Crystal record: HfTiPd2Cu2Al2 (P-4m2)

The starting structure is a calculated one from the Open Quantum Materials Database.

Method
We optimised the atoms and lattice with plane-wave r2SCAN in our DFT code, keeping the symmetry. For comparison we relaxed it with PBEsol (our DFT code).

Computing times, on virtual CPUs of a shared AMD EPYC server
Method | k-points | One run
r2SCAN (our DFT code) | 8×8×6 | 80 s on 1 CPU
PBEsol (our DFT code) | 8×8×6 | 47 s on 1 CPU
SCAN (VASP) | 8×8×6 | not given
MS-PBEl (VASP) | 8×8×6 | not given
HSE06 (our DFT code) | 7×7×5 | 86 s on 4 CPUs
One run is the wall time to compute the 8-atom cell from scratch, at fixed geometry with those k-points, plus any analysis of its bands, orbitals and charges, which differs between methods.

The resistivity is only the part that phonons cause in a perfect, ordered crystal, by the Boltzmann equation with harmonic phonons and no thermal expansion. In tests, half of 74 compounds measured 1.1 to 2 times r2SCAN's value, or 1.2 to 2.1 times PBEsol's, in part from their defects. A quarter measured more, carbides often several times as much, and a few about a third less than was computed. Spin-orbit coupling is left out, and can matter with Hf: in tests with Ta, W, Re, Ir and Pt, leaving it out put the resistivity 4 to 36% low. The mean over directions is the inverse of the mean conductivity, and is near a polycrystal's value.

Structure
The crystal is tetragonal (P-4m2). Its primitive cell in POSCAR format:
HfTiPd2Cu2Al2
1.0
4.3645 0 0
0 4.3645 0
0 0 6.2495
Al Ti Cu Pd Hf
2 1 2 2 1
Direct
0.5 0.5 0
0 0 0.5
0.5 0.5 0.5
0 0.5 0.736
0.5 0 0.264
0 0.5 0.2609
0.5 0 0.7391
0 0 0

Properties
Property | r2SCAN | PBEsol
Formation energy (eV/atom) | −0.589 | −0.576
Volume per atom (Å³) | 14.88 | 14.68
Resistivity from phonons at 300 K (mean over directions), in μΩ cm | 40.9 | 45.2
Bulk modulus (GPa) | n/a | 161

It has no band gap in r2SCAN. It has none in HSE06 either.

Stability
At 0 K, r2SCAN finds no imaginary vibration in a supercell of 144 atoms, though the machine-learned potential PET-MAD-S 1.6 finds a vibration that is very soft or unstable.